YFe2Sb2 (I4/mmm)

This crystal was modelled from SmFe2Sb2 (I4/mmm; itself made from SmNi2Si2 by substitution) by replacing Sm by Y.

Method
VASP relaxed the cell in PBE, with PBE PAW potentials (Fe, Y_sv, Sb), a 500 eV cutoff, Gaussian smearing of 0.1 eV.

Computing times, on virtual CPUs of a shared server
Method | k-points | One run
PBE (VASP) | 9×9×9 | 64 s on 4 CPUs
One run is the wall time to compute the 5-atom cell from scratch, at fixed geometry with those k-points, plus any analysis of its bands, orbitals and charges, which differs between methods.

A machine-learned potential finds that this structure, once disturbed, distorts and gains at least 8 meV per atom. The density of states is a broadened average over interpolated bands, and can be 20% or more from the value at the Fermi level itself. Bulk YFe2Sb2 was computed with parallel spins. At its relaxed geometry under PBE, one antiparallel start ends about 215 meV per magnetic atom higher, and no other order was tried.

Structure
The crystal is tetragonal (I4/mmm). Its primitive cell in JSON:
{"lattice_angstrom": [[-3.9014, 0.0, 0.0], [0.0, 3.9014, 0.0], [1.9507, -1.9507, -6.8611]], "species": ["Fe", "Fe", "Sb", "Sb", "Y"], "fractional": [[0.25, 0.75, 0.5], [0.75, 0.25, 0.5], [0.3794, 0.3794, 0.7588], [0.6206, 0.6206, 0.2412], [0.0, 0.0, 0.0]]}

Properties
Method | Formation energy (eV/atom) | Spin moment per atom (μB) | Volume per atom (Å³) | Density of states at E_F (states/eV per atom)
PBE | −0.216 | 1.07 | 20.89 | 0.69

It has no band gap in PBE, and the states at the Fermi level are mainly Fe d. The machine-learned potential MACE-MPA-0 has no result, as it relaxes the crystal to another structure.